Relaxed structures: HfZrTi2Si8

One point defect at a time was put into HfZrTi2Si8: Si vacancy (site 4 of 6); Si vacancy (site 6 of 6). The perfect cell has 36 atoms. Its lattice was held, and the atoms relaxed.

HfZrTi2Si8 (Amm2), relaxed in PBEsol:
{"group": "Amm2", "cell": {"a": 7.204, "b": 3.589, "c": 13.934}, "sites": [["Hf", "2b", 0.5, 0, 0.1054], ["Si", "2a", 0, 0, 0.4352], ["Si", "2a", 0, 0, 0.7569], ["Si", "2b", 0.5, 0, 0.435], ["Si", "2b", 0.5, 0, 0.756], ["Si", "4c", 0.2507, 0, 0.2563], ["Si", "4c", 0.251, 0, 0.549], ["Ti", "4c", 0.2505, 0, 0.8977], ["Zr", "2a", 0, 0, 0.1053]]}

A neutral Si vacancy (site 4 of 6) in HfZrTi2Si8 (Amm2), 36-atom cell, relaxed in r2SCAN:
35
Lattice="-7.2167 3.5986 0 0 -5.3979 -7.0848 0 -5.3979 7.0848" pbc="T T T"
Si -3.608 -3.599 -6.223
Ti -1.809 -5.39 -5.646
Ti -5.408 -1.807 -5.646
Si 0 -5.398 -3.658
Si -5.405 -3.598 -3.65
Si -1.812 -3.6 -3.65
Si -3.599 -5.423 -3.638
Si -3.618 -1.774 -3.638
Hf -3.605 -7.141 -1.479
Zr -7.213 -3.591 -1.497
Hf -3.608 -3.599 -1.52
Zr -0.003 -3.606 -1.497
Hf -3.612 -0.056 -1.479
Si -1.833 -8.995 -0.74
Si -5.383 1.798 -0.74
Si -5.39 -5.382 -0.635
Si -1.826 -5.382 -0.629
Si -5.391 -1.815 -0.629
Si -1.826 -1.815 -0.635
Si -0.022 -9 0.863
Si 0 -5.398 0.902
Si -7.194 1.802 0.863
Si -3.609 -5.345 0.988
Si -3.608 -1.852 0.988
Ti -1.81 -7.205 1.448
Ti -5.406 0.008 1.448
Ti -5.468 -3.603 1.452
Ti -1.748 -3.594 1.452
Si -0.031 -7.17 3.448
Si -5.389 -5.361 3.445
Si -1.855 -5.353 3.45
Si -5.362 -1.844 3.45
Si -1.827 -1.836 3.445
Si -7.186 -0.027 3.448
Zr 0 -5.398 5.597

A neutral Si vacancy (site 4 of 6) in HfZrTi2Si8 (Amm2), 36-atom cell, relaxed in PBEsol:
35
Lattice="-7.2038 3.5891 0 0 -5.3837 -6.9669 0 -5.3837 6.9669" pbc="T T T"
Si -3.602 -3.589 -6.097
Ti -1.808 -5.378 -5.564
Ti -5.396 -1.8 -5.564
Si -3.592 -5.408 -3.575
Si 0 -5.384 -3.596
Si -5.394 -3.588 -3.582
Si -1.81 -3.59 -3.582
Si -3.611 -1.77 -3.575
Zr -7.202 -3.583 -1.461
Hf -3.602 -3.589 -1.476
Zr -0.002 -3.596 -1.461
Hf -3.598 -7.131 -1.435
Hf -3.606 -0.047 -1.435
Si -1.827 -8.972 -0.761
Si -5.377 1.794 -0.761
Si -5.385 -5.369 -0.657
Si -1.818 -5.369 -0.651
Si -5.386 -1.809 -0.651
Si -1.819 -1.809 -0.657
Si -0.022 -8.976 0.877
Si 0 -5.384 0.913
Si -7.182 1.798 0.877
Si -3.603 -5.33 0.993
Si -3.601 -1.849 0.993
Ti -1.812 -7.184 1.411
Ti -5.454 -3.593 1.408
Ti -1.75 -3.585 1.408
Ti -5.392 0.006 1.411
Si -0.037 -7.147 3.389
Si -5.366 -5.324 3.395
Si -1.87 -5.314 3.4
Si -5.334 -1.864 3.4
Si -1.837 -1.855 3.395
Si -7.166 -0.031 3.389
Zr 0 -5.384 5.516

A neutral Si vacancy (site 6 of 6) in HfZrTi2Si8 (Amm2), 36-atom cell, relaxed in r2SCAN:
35
Lattice="-7.2167 3.5986 0 0 -5.3979 -7.0848 0 -5.3979 7.0848" pbc="T T T"
Si -3.59 -3.596 -6.217
Ti -1.806 -5.388 -5.636
Ti -5.41 -1.79 -5.645
Si -7.207 -1.827 -3.653
Si -3.58 -5.422 -3.621
Si -5.415 -3.626 -3.639
Si -1.806 -3.598 -3.649
Si -3.608 -1.799 -3.642
Hf -3.608 -7.197 -1.489
Zr -7.213 -3.551 -1.484
Hf -3.603 -3.591 -1.499
Zr 0 -3.599 -1.515
Hf -3.614 -0.008 -1.499
Si -1.797 -8.998 -0.733
Si -5.419 -5.397 -0.733
Si -1.798 -5.384 -0.639
Si -5.416 -1.786 -0.633
Si -1.801 -1.813 -0.633
Si -5.418 1.785 -0.639
Si 0 -8.996 0.856
Si -3.627 -5.4 0.867
Si -3.608 -1.799 0.908
Si 0 -5.351 0.975
Si 0 -1.847 0.975
Ti -1.807 -7.207 1.44
Ti -5.41 -3.608 1.449
Ti -1.862 -3.602 1.46
Ti -5.355 0.004 1.46
Si -0.01 -7.169 3.432
Si -5.411 -5.399 3.436
Si -1.802 -5.37 3.445
Si -5.441 -1.765 3.449
Si -1.775 -1.833 3.449
Si -3.636 -3.575 3.464
Zr -0.004 -5.445 5.601

A neutral Si vacancy (site 6 of 6) in HfZrTi2Si8 (Amm2), 36-atom cell, relaxed in PBEsol:
35
Lattice="-7.2038 3.5891 0 0 -5.3837 -6.9669 0 -5.3837 6.9669" pbc="T T T"
Si -3.584 -3.587 -6.088
Ti -1.798 -5.375 -5.556
Ti -5.402 -1.786 -5.564
Si -3.568 -5.412 -3.565
Si -5.419 -3.638 -3.572
Si -1.8 -3.589 -3.581
Si -7.194 -1.821 -3.587
Si -3.602 -1.795 -3.583
Hf -3.602 -7.178 -1.452
Hf -3.598 -3.582 -1.462
Zr 0 -3.589 -1.473
Hf -3.606 -0.007 -1.462
Zr -7.2 -3.549 -1.44
Si -1.794 -8.974 -0.753
Si -5.409 -5.383 -0.753
Si -1.797 -5.371 -0.66
Si -5.405 -1.782 -0.654
Si -1.799 -1.807 -0.654
Si -5.407 1.782 -0.66
Si 0 -8.973 0.866
Si -3.62 -5.386 0.879
Si -3.602 -1.795 0.918
Si -0.001 -5.336 0.982
Si -7.203 1.747 0.982
Ti -1.802 -7.186 1.403
Ti -5.405 -3.598 1.411
Ti -1.853 -3.593 1.417
Ti -5.351 0.004 1.417
Si -0.01 -7.152 3.38
Si -5.404 -5.384 3.386
Si -1.784 -5.335 3.395
Si -3.636 -3.561 3.402
Si -1.753 -1.851 3.398
Si -5.451 -1.738 3.398
Zr -0.004 -5.424 5.527
